Relaxed structures: Ti6AlSiC4

In Ti6AlSiC4, every Ti atom was replaced by Zr, Nb, Hf or W. Each began in the structure of Ti6AlSiC4, and the atoms and the lattice relaxed within its symmetry.

Ti6AlSiC4 (P-6m2), relaxed in PBEsol (VASP):
{"group": "P-6m2", "cell": {"a": 3.048, "c": 18.032}, "sites": [["Al", "1a", 0, 0, 0], ["C", "2h", "1/3", "2/3", 0.1852], ["C", "2i", "2/3", "1/3", 0.3266], ["Si", "1b", 0, 0, 0.5], ["Ti", "2g", 0, 0, 0.2566], ["Ti", "2h", "1/3", "2/3", 0.3875], ["Ti", "2i", "2/3", "1/3", 0.1258]]}

Zr6AlSiC4 (P-6m2), relaxed in PBEsol (VASP):
{"group": "P-6m2", "cell": {"a": 3.311, "c": 19.26}, "sites": [["Al", "1a", 0, 0, 0], ["C", "2h", "1/3", "2/3", 0.1837], ["C", "2i", "2/3", "1/3", 0.3285], ["Si", "1b", 0, 0, 0.5], ["Zr", "2g", 0, 0, 0.2566], ["Zr", "2h", "1/3", "2/3", 0.3909], ["Zr", "2i", "2/3", "1/3", 0.1223]]}

Hf6AlSiC4 (P-6m2), relaxed in PBEsol (VASP):
{"group": "P-6m2", "cell": {"a": 3.262, "c": 19.002}, "sites": [["Al", "1a", 0, 0, 0], ["C", "2h", "1/3", "2/3", 0.1842], ["C", "2i", "2/3", "1/3", 0.3282], ["Hf", "2g", 0, 0, 0.2565], ["Hf", "2h", "1/3", "2/3", 0.3906], ["Hf", "2i", "2/3", "1/3", 0.1224], ["Si", "1b", 0, 0, 0.5]]}

W6AlSiC4 (P-6m2), relaxed in PBEsol (VASP):
{"group": "P-6m2", "cell": {"a": 3.065, "c": 17.862}, "sites": [["Al", "1a", 0, 0, 0], ["C", "2h", "1/3", "2/3", 0.1848], ["C", "2i", "2/3", "1/3", 0.3278], ["Si", "1b", 0, 0, 0.5], ["W", "2g", 0, 0, 0.2568], ["W", "2h", "1/3", "2/3", 0.3936], ["W", "2i", "2/3", "1/3", 0.1222]]}

W6AlSiC4 (P-6m2), held on the lattice of Ti6AlSiC4, relaxed in PBEsol (VASP):
{"group": "P-6m2", "cell": {"a": 3.048, "c": 18.032}, "sites": [["Al", "1a", 0, 0, 0], ["C", "2h", "1/3", "2/3", 0.1849], ["C", "2i", "2/3", "1/3", 0.3277], ["Si", "1b", 0, 0, 0.5], ["W", "2g", 0, 0, 0.2569], ["W", "2h", "1/3", "2/3", 0.3932], ["W", "2i", "2/3", "1/3", 0.122]]}
